Cs4H4S2TeSe (Cm)

This crystal was built from Rb2H2SSe (Pm) by replacing Rb by Cs, then replacing 50% of the Se by Te in an ordered pattern.

Method
Structure relaxed by HSE06 in our DFT code. Also run on that structure: G0W0@r2SCAN (VASP).

Computing times, on virtual CPUs of a shared AMD EPYC server
Method | k-points | One run
HSE06 (our DFT code) | 4×4×4 | 4.2 min on 4 CPUs
r2SCAN (our DFT code) | 4×4×4 | 3 min on 1 CPU
HLE17 (VASP) | 4×4×4 | not given
r2SCAN+D3(BJ) (GPAW) | 4×4×4 | not given
DD-r2SCANH (our DFT code) | 2×2×2 | 1.9 min on 1 CPU
G0W0@r2SCAN (VASP) | 2×2×2 | not given
evGW0@r2SCAN (VASP) | 2×2×2 | not given
One run is the wall time to compute the 12-atom cell from scratch, at fixed geometry with those k-points, plus any analysis of its bands, orbitals and charges, which differs between methods. One run of DD-r2SCANH (our DFT code) leaves out the run for its permittivity.

The G0W0@r2SCAN gap is rough, as its basis and k-mesh aren't fully converged. Spin-orbit coupling is left out of the properties listed below, though the crystal holds Te. The formation energy's elemental references include the S8 molecule.

Properties
Band gap (eV): HSE06 gives 3.68, G0W0@r2SCAN gives 5.07
Formation energy (eV/atom): HSE06 gives −0.779
Volume per atom (Å³): HSE06 gives 35.46

In HSE06 the gap is direct in this ordered cell. The self-consistent evGW0@r2SCAN in the program VASP gives a band gap of 5.32 eV. Local-orbital LDA in the program CP2K disagrees on the volume per atom, giving 30.64 Å³. PBEsol in our DFT code disagrees on the volume per atom, giving 32.67 Å³. LDA in the program GPAW has no result, as its relaxation didn't settle in 14 steps.

Stability
At 0 K, HSE06 finds no imaginary vibration at the zone centre, though PBEsol in our DFT code finds almost no stiffness against one strain.

Structure
The crystal is monoclinic (Cm). Its primitive cell in POSCAR format:
Cs4H4S2TeSe
1.0
5.0479 5.6702 0.044
5.0479 -5.6702 0.044
-3.5503 0 -7.465
H S Te Se Cs
4 2 1 1 4
Direct
0.1737 0.1737 0.6497
0.6655 0.6655 0.6192
0.5375 0.0464 0.8645
0.0464 0.5375 0.8645
0.4859 0.9888 0.9864
0.9888 0.4859 0.9864
0.2377 0.2377 0.4956
0.7323 0.7323 0.4931
0.9959 0.9959 0.9744
0.5107 0.5107 0.0049
0.2226 0.7278 0.4716
0.7278 0.2226 0.4716